Relaxed structures: Bi

In pure Bi, one Bi atom in 32 was replaced by Ni, Nb or Ta. All runs used one cell of 32 atoms, in which the atoms and the lattice relaxed.

Bi (R-3m), relaxed in rev-vdW-DF2 (CP2K):
{"group": "R-3m", "cell": {"a": 4.595, "c": 12.358}, "sites": [["Bi", "6c", 0, 0, 0.2327]]}

Ni substituting for Bi in Bi (R-3m), 1 in 32, relaxed in r2SCAN (our DFT code):
{"group": "R3m", "cell": {"a": 17.935, "c": 12.189}, "sites": [["Bi", "3a", 0, 0, 0.2354], ["Bi", "9b", 0.0687, 0.1375, 0.8727], ["Bi", "9b", 0.0834, 0.1668, 0.4351], ["Bi", "9b", 0.1558, 0.0779, 0.5796], ["Bi", "9b", 0.1646, 0.0823, 0.0989], ["Bi", "9b", 0.1673, 0.3346, 0.5662], ["Bi", "9b", 0.1689, 0.3378, 0.112], ["Bi", "18c", 0.0012, 0.2495, 0.7666], ["Bi", "18c", 0.0842, 0.4151, 0.9043], ["Ni", "3a", 0, 0, 0.7462]]}

Ni substituting for Bi in Bi (R-3m), 1 in 32, relaxed in PBEsol (our DFT code) (doubtful: it relaxed to a cell whose proportions differ from the given one's by over 8%):
{"group": "R3m", "cell": {"a": 17.973, "c": 11.307}, "sites": [["Bi", "3a", 0, 0, 0.2449], ["Bi", "9b", 0.0683, 0.1365, 0.8767], ["Bi", "9b", 0.0835, 0.1671, 0.4268], ["Bi", "9b", 0.1476, 0.0738, 0.5943], ["Bi", "9b", 0.1636, 0.0818, 0.0889], ["Bi", "9b", 0.1669, 0.3338, 0.577], ["Bi", "9b", 0.1706, 0.3413, 0.1028], ["Bi", "18c", 0.0006, 0.2501, 0.7603], ["Bi", "18c", 0.0837, 0.417, 0.9096], ["Ni", "3a", 0, 0, 0.7363]]}

Ni substituting for Bi in Bi (R-3m), 1 in 32, relaxed in HSE06 (our DFT code):
{"group": "R3m", "cell": {"a": 17.848, "c": 12.064}, "sites": [["Bi", "3a", 0, 0, 0.2369], ["Bi", "9b", 0.0681, 0.1362, 0.8736], ["Bi", "9b", 0.0837, 0.1674, 0.4341], ["Bi", "9b", 0.1563, 0.0781, 0.5788], ["Bi", "9b", 0.1646, 0.0823, 0.0991], ["Bi", "9b", 0.1674, 0.3347, 0.5673], ["Bi", "9b", 0.1686, 0.3371, 0.1113], ["Bi", "18c", 0.001, 0.2488, 0.7664], ["Bi", "18c", 0.0838, 0.4147, 0.9052], ["Ni", "3a", 0, 0, 0.7409]]}

Ni substituting for Bi in Bi (R-3m), 1 in 32, relaxed in rev-vdW-DF2 (CP2K):
{"group": "R3m", "cell": {"a": 18.21, "c": 12.101}, "sites": [["Bi", "3a", 0, 0, 0.2374], ["Bi", "9b", 0.0691, 0.1381, 0.874], ["Bi", "9b", 0.0834, 0.1667, 0.4336], ["Bi", "9b", 0.1542, 0.0771, 0.5829], ["Bi", "9b", 0.1642, 0.0821, 0.0967], ["Bi", "9b", 0.1671, 0.3341, 0.5687], ["Bi", "9b", 0.169, 0.3379, 0.1092], ["Bi", "18c", 0.0009, 0.2501, 0.7654], ["Bi", "18c", 0.0843, 0.4158, 0.9055], ["Ni", "3a", 0, 0, 0.7419]]}

Nb substituting for Bi in Bi (R-3m), 1 in 32, relaxed in r2SCAN (our DFT code):
{"group": "R3m", "cell": {"a": 18.132, "c": 11.913}, "sites": [["Bi", "3a", 0, 0, 0.2392], ["Bi", "9b", 0.0005, 0.5003, 0.2421], ["Bi", "9b", 0.0095, 0.5047, 0.7644], ["Bi", "9b", 0.067, 0.1341, 0.8555], ["Bi", "9b", 0.079, 0.1581, 0.4567], ["Bi", "9b", 0.1616, 0.0808, 0.0965], ["Bi", "9b", 0.1779, 0.089, 0.5923], ["Bi", "18c", 0.0007, 0.2545, 0.7721], ["Bi", "18c", 0.0008, 0.2457, 0.2395], ["Nb", "3a", 0, 0, 0.6691]]}

Nb substituting for Bi in Bi (R-3m), 1 in 32, relaxed in PBEsol (our DFT code):
{"group": "R3m", "cell": {"a": 18.04, "c": 11.135}, "sites": [["Bi", "3a", 0, 0, 0.2228], ["Bi", "9b", 0.006, 0.503, 0.2293], ["Bi", "9b", 0.0185, 0.5092, 0.7602], ["Bi", "9b", 0.0666, 0.1331, 0.8566], ["Bi", "9b", 0.0705, 0.141, 0.4523], ["Bi", "9b", 0.1685, 0.0843, 0.0803], ["Bi", "9b", 0.1887, 0.0944, 0.609], ["Bi", "18c", 0.001, 0.2391, 0.2594], ["Bi", "18c", 0.0123, 0.2651, 0.7669], ["Nb", "3a", 0, 0, 0.6564]]}

Nb substituting for Bi in Bi (R-3m), 1 in 32, relaxed in HSE06 (our DFT code):
{"group": "R3m", "cell": {"a": 18.001, "c": 11.798}, "sites": [["Bi", "3a", 0, 0, 0.2367], ["Bi", "9b", 0.0027, 0.5014, 0.2415], ["Bi", "9b", 0.0101, 0.5051, 0.7636], ["Bi", "9b", 0.0668, 0.1336, 0.8529], ["Bi", "9b", 0.0769, 0.1538, 0.4576], ["Bi", "9b", 0.1618, 0.0809, 0.0929], ["Bi", "9b", 0.1806, 0.0903, 0.5968], ["Bi", "18c", 0.0008, 0.2442, 0.2414], ["Bi", "18c", 0.0012, 0.2561, 0.7728], ["Nb", "3a", 0, 0, 0.6623]]}

Nb substituting for Bi in Bi (R-3m), 1 in 32, relaxed in rev-vdW-DF2 (CP2K):
{"group": "R3m", "cell": {"a": 18.394, "c": 11.828}, "sites": [["Bi", "3a", 0, 0, 0.2404], ["Bi", "9b", 0.0015, 0.5008, 0.2433], ["Bi", "9b", 0.0132, 0.5066, 0.7578], ["Bi", "9b", 0.0672, 0.1344, 0.8586], ["Bi", "9b", 0.0784, 0.1568, 0.4541], ["Bi", "9b", 0.1616, 0.0808, 0.0941], ["Bi", "9b", 0.1789, 0.0895, 0.5929], ["Bi", "18c", 0.0019, 0.2559, 0.7726], ["Bi", "18c", 0.0024, 0.2453, 0.2423], ["Nb", "3a", 0, 0, 0.6676]]}

Ta substituting for Bi in Bi (R-3m), 1 in 32, relaxed in r2SCAN (our DFT code):
{"group": "R3m", "cell": {"a": 18.133, "c": 11.96}, "sites": [["Bi", "3a", 0, 0, 0.2415], ["Bi", "9b", 0.0113, 0.5056, 0.7647], ["Bi", "9b", 0.0673, 0.1346, 0.8567], ["Bi", "9b", 0.0804, 0.1608, 0.4549], ["Bi", "9b", 0.1612, 0.0806, 0.0989], ["Bi", "9b", 0.167, 0.3341, 0.5755], ["Bi", "9b", 0.1751, 0.0876, 0.5889], ["Bi", "18c", 0.0002, 0.2537, 0.7718], ["Bi", "18c", 0.0008, 0.2466, 0.239], ["Ta", "3a", 0, 0, 0.6751]]}

Ta substituting for Bi in Bi (R-3m), 1 in 32, relaxed in PBEsol (our DFT code):
{"group": "R3m", "cell": {"a": 18.031, "c": 11.168}, "sites": [["Bi", "3a", 0, 0, 0.2207], ["Bi", "9b", 0.0066, 0.5033, 0.2293], ["Bi", "9b", 0.0179, 0.509, 0.7615], ["Bi", "9b", 0.0665, 0.133, 0.8558], ["Bi", "9b", 0.0702, 0.1404, 0.452], ["Bi", "9b", 0.1689, 0.0845, 0.0802], ["Bi", "9b", 0.1886, 0.0943, 0.6094], ["Bi", "18c", 0.0008, 0.239, 0.259], ["Bi", "18c", 0.0118, 0.2648, 0.7673], ["Ta", "3a", 0, 0, 0.6567]]}

Ta substituting for Bi in Bi (R-3m), 1 in 32, relaxed in HSE06 (our DFT code):
{"group": "R3m", "cell": {"a": 18.05, "c": 11.825}, "sites": [["Bi", "3a", 0, 0, 0.2411], ["Bi", "9b", 0.0004, 0.5002, 0.2427], ["Bi", "9b", 0.0129, 0.5064, 0.7629], ["Bi", "9b", 0.0671, 0.1341, 0.8547], ["Bi", "9b", 0.0792, 0.1583, 0.4561], ["Bi", "9b", 0.1611, 0.0805, 0.0968], ["Bi", "9b", 0.1774, 0.0887, 0.591], ["Bi", "18c", 0.0004, 0.2547, 0.7723], ["Bi", "18c", 0.0009, 0.2458, 0.2404], ["Ta", "3a", 0, 0, 0.6695]]}

Ta substituting for Bi in Bi (R-3m), 1 in 32, relaxed in HISS (our DFT code):
{"group": "R3m", "cell": {"a": 17.968, "c": 11.97}, "sites": [["Bi", "3a", 0, 0, 0.2412], ["Bi", "9b", 0.0132, 0.5066, 0.7668], ["Bi", "9b", 0.0675, 0.135, 0.8553], ["Bi", "9b", 0.0806, 0.1612, 0.4561], ["Bi", "9b", 0.161, 0.0805, 0.1001], ["Bi", "9b", 0.1672, 0.3344, 0.5747], ["Bi", "9b", 0.1749, 0.0875, 0.5873], ["Bi", "18c", 0.08, 0.413, 0.4389], ["Bi", "18c", 0.0869, 0.42, 0.9051], ["Ta", "3a", 0, 0, 0.674]]}

Ta substituting for Bi in Bi (R-3m), 1 in 32, relaxed in rev-vdW-DF2 (CP2K):
{"group": "R3m", "cell": {"a": 18.402, "c": 11.866}, "sites": [["Bi", "3a", 0, 0, 0.2427], ["Bi", "9b", 0.0005, 0.5002, 0.2441], ["Bi", "9b", 0.0143, 0.5071, 0.7561], ["Bi", "9b", 0.0674, 0.1347, 0.8609], ["Bi", "9b", 0.0799, 0.1597, 0.4525], ["Bi", "9b", 0.1615, 0.0808, 0.0969], ["Bi", "9b", 0.1754, 0.0877, 0.5897], ["Bi", "18c", 0.0012, 0.2548, 0.7727], ["Bi", "18c", 0.003, 0.2468, 0.2411], ["Ta", "3a", 0, 0, 0.6742]]}
